Computed properties of ScGd (Pm-3m)

ScGd was derived from AgCd (Pm-3m) by replacing Cd by Gd, then replacing Ag by Sc.

LDA: plane-wave DFT (VASP), gave the structure
SevenNet-0: machine-learned potential, relaxed for itself
r2SCAN: meta-GGA DFT (VASP), relaxed for itself

Computing times, on virtual CPUs of a shared server
Method | k-points | One run
LDA (VASP) | 10×10×10 | 2.9 min on 2 CPUs
r2SCAN (VASP) | 10×10×10 | 2.5 min on 6 CPUs
SevenNet-0 | n/a | under 1 s on 1 CPU
One run is the wall time to compute the 2-atom cell from scratch, at fixed geometry with those k-points, plus any analysis of its bands, orbitals and charges, which differs between methods.

A machine-learned potential finds that this structure, once disturbed, distorts and gains at least 47 meV per atom. The density of states is a broadened average over interpolated bands, and can be 20% or more from the value at the Fermi level itself. LDA: Without U the 4f levels lie too near the Fermi level. r2SCAN: Without U the 4f levels lie too near the Fermi level. The Fermi velocity is from interpolated bands, which at times puts it 10 to 20% too low. Bulk ScGd was computed with parallel spins. At its relaxed geometry under LDA, one antiparallel start ends about 30 meV per magnetic atom lower, so the moment, gap and stability given are not the ground state's.

The crystal is cubic (Pm-3m). Its primitive cell in POSCAR format:
ScGd
1.0
3.7067 0 0
0 3.7067 0
0 0 3.7067
Sc Gd
1 1
Direct
0 0 0
0.5 0.5 0.5

Property | LDA | SevenNet-0 | r2SCAN
Formation energy (eV/atom) | 0.057 | 0.028 | n/a
Spin moment per atom (μB) | 3.55 | n/a | 3.66
Volume per atom (Å³) | 25.47 | 28.47 | 28.68
Density of states at E_F (states/eV per atom) | 1.48 | n/a | 1.43
Mean Fermi velocity (10⁵ m/s) | 3.1 | n/a | 3.0

It has no band gap in LDA, and the states at the Fermi level are mainly Sc d and Gd d.

At 0 K, SevenNet-0 finds almost no stiffness against one strain. In LDA it is unstable against its elements.